Relaxed structures: BaCaTi2O6

In BaCaTi2O6, one Ca atom in 4 was replaced by Sr or Pb. All runs used one cell of 40 atoms, in which the atoms and the lattice relaxed.

BaCaTi2O6 (Pmm2), relaxed in PBE (VASP):
{"group": "Pmm2", "cell": {"a": 3.87, "b": 7.763, "c": 4.374}, "sites": [["Ba", "1b", 0, 0.5, 0.0221], ["Ca", "1a", 0, 0, 0.115], ["O", "1c", 0.5, 0, 0.4348], ["O", "1d", 0.5, 0.5, 0.4916], ["O", "2g", 0, 0.2431, 0.4586], ["O", "2h", 0.5, 0.2304, 0.9488], ["Ti", "2h", 0.5, 0.2425, 0.5407]]}

Sr substituting for Ca in BaCaTi2O6 (Pmm2), 1 in 4, relaxed in PBE (VASP):
{"group": "Fmm2", "cell": {"a": 15.612, "b": 15.631, "c": 8.55}, "sites": [["Ba", "8b", 0.25, 0.25, 0.0069], ["Ba", "8c", 0, 0.2487, 0.0073], ["Ca", "4a", 0, 0, 0.056], ["Ca", "8d", 0.2477, 0, 0.0548], ["O", "8c", 0, 0.1205, 0.235], ["O", "8c", 0, 0.1224, 0.7323], ["O", "8d", 0.1243, 0, 0.2241], ["O", "8d", 0.1266, 0, 0.7177], ["O", "16e", 0.1248, 0.1149, 0.9768], ["O", "16e", 0.1251, 0.2499, 0.7436], ["O", "16e", 0.1266, 0.1186, 0.4772], ["O", "16e", 0.25, 0.1214, 0.2301], ["Sr", "4a", 0, 0, 0.5195], ["Ti", "16e", 0.1243, 0.1204, 0.7666], ["Ti", "16e", 0.1262, 0.1227, 0.2675]]}

Pb substituting for Ca in BaCaTi2O6 (Pmm2), 1 in 4, relaxed in PBE (VASP):
{"group": "Fmm2", "cell": {"a": 15.539, "b": 15.554, "c": 8.805}, "sites": [["Ba", "8b", 0.25, 0.25, 0.013], ["Ba", "8c", 0, 0.2498, 0.013], ["Ca", "4a", 0, 0, 0.0646], ["Ca", "8d", 0.2485, 0, 0.0602], ["O", "8c", 0, 0.1221, 0.7319], ["O", "8c", 0, 0.1227, 0.2318], ["O", "8d", 0.1249, 0, 0.221], ["O", "8d", 0.1267, 0, 0.7178], ["O", "16e", 0.1251, 0.2494, 0.7458], ["O", "16e", 0.1255, 0.1151, 0.9744], ["O", "16e", 0.1295, 0.1197, 0.4743], ["O", "16e", 0.2498, 0.1218, 0.2297], ["Pb", "4a", 0, 0, 0.5445], ["Ti", "16e", 0.1257, 0.1221, 0.2721], ["Ti", "16e", 0.1257, 0.1218, 0.7719]]}
